Crystal record: Sc2N (R-3m)

The starting structure is a calculated one from the Alexandria database (agm003295272).

r2SCAN: meta-GGA DFT (our DFT code), gave the structure
HSE06: hybrid DFT (our DFT code), at the r2SCAN geometry
PBEsol: plane-wave DFT (our DFT code), relaxed for itself
SevenNet-0: machine-learned potential, relaxed for itself

Computing times, on virtual CPUs of a shared AMD EPYC server
Method | k-points | One run
r2SCAN (our DFT code) | 12×12×12 | 60 s on 1 CPU
r2SCAN (VASP) | 12×12×12 | not given
PBEsol (our DFT code) | 12×12×12 | 37 s on 1 CPU
r2SCAN (our DFT code, second run) | 12×12×12 | 81 s on 1 CPU
HSE06 (our DFT code) | 11×11×11 | 1.8 min on 12 CPUs
SevenNet-0 | n/a | under 1 s on 1 CPU
One run is the wall time to compute the 6-atom cell from scratch, at fixed geometry with those k-points, plus any analysis of its bands, orbitals and charges, which differs between methods.

HSE06 tends to make a metal's bands too wide and its moments too large, so a GGA is often nearer to measurement. The density of states is a broadened average over interpolated bands, and can be 20% or more from the value at the Fermi level itself.

The crystal is trigonal (R-3m). Its primitive cell in extended XYZ format, in Å:
6
Lattice="3.2216 0 0 -1.6108 -2.79 0 0 1.86 -10.7326" pbc="T T T"
N 0 0 0
N 1.611 0.93 -5.366
Sc 1.611 -0.93 -6.589
Sc 0 0 -4.143
Sc 1.611 -0.93 -1.218
Sc 0 0 -9.514

Formation energy (eV/atom): r2SCAN gives −1.424, PBEsol gives −1.375, SevenNet-0 gives −1.415
Volume per atom (Å³): r2SCAN gives 16.08, PBEsol gives 15.67, SevenNet-0 gives 16.21
Bulk modulus (GPa): PBEsol gives 103, SevenNet-0 gives 153
Density of states at E_F (states/eV per atom): r2SCAN gives 0.77, HSE06 gives 0.57, PBEsol gives 0.86
Shear modulus (GPa): PBEsol gives 49, SevenNet-0 gives 49
Debye temperature from elasticity (K): PBEsol gives 484, SevenNet-0 gives 490
Highest phonon at Γ (cm⁻¹): PBEsol gives 478, SevenNet-0 gives 495

It has no band gap in r2SCAN, and the states at the Fermi level are mainly Sc d. It has none in HSE06 either.

At 0 K, PBEsol finds no imaginary vibration at the zone centre.